Relaxed structures: PdAuSb4

In PdAuSb4, a fraction x of the Au atoms was replaced by Ag. Every composition used one cell of 12 atoms with 2 of these sites, and the atoms and the lattice relaxed.

PdAuSb4 (P4/mmm), relaxed in PBEsol (VASP):
{"group": "P4/mmm", "cell": {"a": 4.67, "c": 6.75}, "sites": [["Au", "1d", 0.5, 0.5, 0.5], ["Pd", "1a", 0, 0, 0], ["Sb", "4i", 0, 0.5, 0.2415]]}

PdAuSb4 (P4/mmm), relaxed in r2SCAN (VASP):
{"group": "P4/mmm", "cell": {"a": 4.707, "c": 6.829}, "sites": [["Au", "1d", 0.5, 0.5, 0.5], ["Pd", "1a", 0, 0, 0], ["Sb", "4i", 0, 0.5, 0.2408]]}

PdAuSb4 (P4/mmm), relaxed in rMS-RPBEl (VASP):
{"group": "P4/mmm", "cell": {"a": 4.691, "c": 6.775}, "sites": [["Au", "1d", 0.5, 0.5, 0.5], ["Pd", "1a", 0, 0, 0], ["Sb", "4i", 0, 0.5, 0.2418]]}

Pd2AgAuSb8 (I4/mmm), relaxed in r2SCAN (VASP):
{"group": "I4/mmm", "cell": {"a": 6.644, "c": 13.736}, "sites": [["Ag", "2b", 0, 0, 0.5], ["Au", "2a", 0, 0, 0], ["Pd", "4d", 0, 0.5, 0.25], ["Sb", "16m", 0.2481, 0.2481, 0.1307]]}

Pd2AgAuSb8 (I4/mmm), relaxed in rMS-RPBEl (VASP):
{"group": "I4/mmm", "cell": {"a": 6.624, "c": 13.622}, "sites": [["Ag", "2b", 0, 0, 0.5], ["Au", "2a", 0, 0, 0], ["Pd", "4d", 0, 0.5, 0.25], ["Sb", "16m", 0.2487, 0.2487, 0.1299]]}

PdAgSb4 (P4/mmm), relaxed in PBEsol (VASP):
{"group": "P4/mmm", "cell": {"a": 4.654, "c": 6.798}, "sites": [["Ag", "1d", 0.5, 0.5, 0.5], ["Pd", "1a", 0, 0, 0], ["Sb", "4i", 0, 0.5, 0.2389]]}

PdAgSb4 (P4/mmm), relaxed in r2SCAN (VASP):
{"group": "P4/mmm", "cell": {"a": 4.693, "c": 6.898}, "sites": [["Ag", "1d", 0.5, 0.5, 0.5], ["Pd", "1a", 0, 0, 0], ["Sb", "4i", 0, 0.5, 0.2361]]}
